Relaxed structures: GaAlSb2

In GaAlSb2, every Ga atom was replaced by B or In. Each began in the structure of GaAlSb2, and the atoms and the lattice relaxed within its symmetry.

BAlSb2 (P3m1), relaxed in PBEsol (VASP):
{"group": "P3m1", "cell": {"a": 3.976, "c": 6.812}, "sites": [["Al", "1a", 0, 0, 0.0079], ["B", "1b", "1/3", "2/3", 0.5027], ["Sb", "1a", 0, 0, 0.4003], ["Sb", "1b", "1/3", "2/3", 0.8393]]}

InAlSb2 (P3m1), held on the lattice of GaAlSb2, relaxed in PBEsol (VASP):
{"group": "P3m1", "cell": {"a": 4.331, "c": 7.13}, "sites": [["Al", "1a", 0, 0, 0.9971], ["In", "1b", "1/3", "2/3", 0.5048], ["Sb", "1a", 0, 0, 0.3607], ["Sb", "1b", "1/3", "2/3", 0.8876]]}
